Relaxed structures: Hf4TiCN4

One point defect at a time was put into Hf4TiCN4: C-on-N antisite (site 3 of 4); C-on-N antisite (site 4 of 4); Hf vacancy (site 4 of 4). The perfect cell has 30 atoms. Its lattice was held, and the atoms relaxed.

A neutral C-on-N antisite (site 3 of 4) in Hf4TiCN4 (Cm), 30-atom cell, relaxed in PBE (VASP):
30
Lattice="4.7877 -2.7642 0 4.7877 2.7642 0 0 1.8428 12.9734" pbc="T T T"
Hf 0.02 0.012 0.085
Hf 3.172 0.012 0.085
Hf 6.384 -0.023 0.086
N 4.79 -0.922 1.329
N 3.189 1.842 1.329
N 6.384 1.846 1.328
Ti 1.596 0.92 2.632
Ti 4.786 0.921 2.614
Ti 7.982 0.921 2.614
C 3.191 0 3.795
C 6.384 -0.002 3.796
C 4.788 2.764 3.795
Hf 4.786 -0.921 5.078
Hf 3.193 1.843 5.078
Hf 6.384 1.841 5.077
N 1.596 0.918 6.488
N 4.785 0.922 6.487
N 7.983 0.922 6.487
Hf 3.192 0 7.791
Hf 6.384 0.002 7.776
Hf 4.787 2.764 7.791
N 4.791 -0.919 9.068
N 3.189 1.845 9.068
N 6.384 1.839 9.069
Hf 1.596 0.938 10.397
Hf 4.803 0.913 10.398
Hf 7.964 0.913 10.398
N 3.192 0.001 11.734
C 6.384 0.001 11.733
N 4.787 2.765 11.734

A neutral C-on-N antisite (site 4 of 4) in Hf4TiCN4 (Cm), 30-atom cell, relaxed in PBE (VASP):
30
Lattice="4.7877 -2.7642 0 4.7877 2.7642 0 0 1.8428 12.9734" pbc="T T T"
Hf 3.179 -0.006 0.099
Hf 6.384 0.015 0.099
Hf 4.8 2.758 0.099
N 4.787 -0.921 1.307
N 3.192 1.843 1.307
C 6.384 1.843 1.36
Ti 1.596 0.89 2.606
Ti 4.814 0.936 2.605
Ti 7.954 0.936 2.605
C 3.189 -0.003 3.807
C 6.384 0.004 3.807
C 4.791 2.762 3.807
Hf 4.787 -0.922 5.072
Hf 3.192 1.842 5.072
Hf 6.384 1.842 5.089
N 1.596 0.92 6.487
N 4.788 0.922 6.486
N 7.979 0.922 6.486
Hf 3.193 0.002 7.799
Hf 6.384 -0.001 7.799
Hf 4.787 2.766 7.799
N 4.784 -0.92 9.081
N 3.196 1.844 9.081
N 6.384 1.84 9.08
Hf 1.596 0.921 10.371
Hf 4.787 0.92 10.386
Hf 7.98 0.92 10.386
N 3.191 0.001 11.72
N 6.384 0 11.72
N 4.789 2.765 11.72

A neutral Hf vacancy (site 4 of 4) in Hf4TiCN4 (Cm), 30-atom cell, relaxed in PBE (VASP):
29
Lattice="4.7877 -2.7642 0 4.7877 2.7642 0 0 1.8428 12.9734" pbc="T T T"
Hf 3.192 0.041 0.043
Hf 6.419 -0.021 0.04
Hf 4.752 2.743 0.04
N 4.787 -0.923 1.29
N 3.192 1.842 1.333
N 6.384 1.841 1.29
Ti 1.619 0.936 2.606
Ti 4.764 0.936 2.606
Ti 7.979 0.889 2.596
C 3.192 0.003 3.793
C 6.389 -0.002 3.794
C 4.783 2.763 3.794
Hf 4.783 -0.924 5.086
Hf 3.192 1.849 5.106
Hf 6.388 1.84 5.086
N 1.598 0.924 6.512
N 4.786 0.924 6.512
N 7.979 0.92 6.471
Hf 3.192 -0.05 7.824
Hf 6.427 0.026 7.828
Hf 4.744 2.79 7.828
N 4.846 -0.887 9.057
N 3.192 1.776 9.059
N 6.326 1.877 9.057
Hf 1.599 0.923 10.405
Hf 4.785 0.923 10.405
N 6.316 -0.041 11.761
N 3.192 0.077 11.761
N 4.856 2.723 11.761
